LuAg2GaO4 (P-1)

LuAg2GaO4 was derived from LuAg2FeO4 (C2/m; itself made from LuAgO2 by substitution) by replacing Fe by Ga, then rearranging the Ga and Lu atoms into a pattern of space group P-1.

The geometry is from PBE (VASP, 520 eV cutoff) under symmetry constraints. Single-point runs followed with the hybrid PBEsol0 (VASP). Values from the machine-learned potential MACE-MPA-0 follow a separate relaxation.

Computing times, on virtual CPUs of a shared server
Method | k-points | One run
PBE (VASP) | 3×3×3 | 6 min on 6 CPUs
r2SCAN (VASP) | 3×3×3 | 4.8 min on 8 CPUs
PBEsol0 (VASP) | 2×2×1 | 9.4 min on 6 CPUs
MACE-MPA-0 | n/a | 1.2 s on 1 CPU
One run is the wall time to compute the 24-atom cell from scratch, at fixed geometry with those k-points, plus any analysis of its bands, orbitals and charges, which differs between methods.

The PBEsol0 k-mesh misses a band edge, which was reached by a step of 0.36 eV along the PBE bands. PBE (VASP): With the Lu_3 pseudopotential, Lu's bonds to O and F come out up to about 1% shorter than in all-electron runs with the same functional, and volumes up to 4% smaller.

data_LuAg2GaO4
_symmetry_space_group_name_H-M 'P-1'
_symmetry_Int_Tables_number 2
_cell_length_a 6.462
_cell_length_b 6.53
_cell_length_c 8.513
_cell_angle_alpha 95.34
_cell_angle_beta 100.95
_cell_angle_gamma 104.38
loop_
_atom_site_label
_atom_site_fract_x
_atom_site_fract_y
_atom_site_fract_z
O1 0.5097 0.1651 0.3067
O2 0.1695 0.1664 0.9494
O3 0.1954 0.8358 0.3758
O4 0.3596 0.8357 0.0253
O5 0.3422 0.1645 0.636
O6 0.9768 0.1672 0.2859
Ga1 0.6636 0.0004 0.1695
Lu1 0 0 0.5
Ag1 0.7384 0.4991 0.0102
Ag2 0.5839 0.5006 0.3352
Ag3 0.0862 0.501 0.3321
Lu2 0.1782 0.0015 0.1636
Ga2 0.5 0 0.5

At 0 K, MACE-MPA-0 finds no imaginary vibration at the zone centre.

Method | Band gap (eV) | Formation energy (eV/atom) | Volume per atom (Å³) | Bulk modulus (GPa)
PBE | 1.15 | −1.764 | 14.08 | n/a
PBEsol0 | 3.19 | n/a | n/a | n/a
MACE-MPA-0 | n/a | −1.888 | 14.07 | 123

In PBE the gap is indirect; the valence edge is mainly Ag d and O p.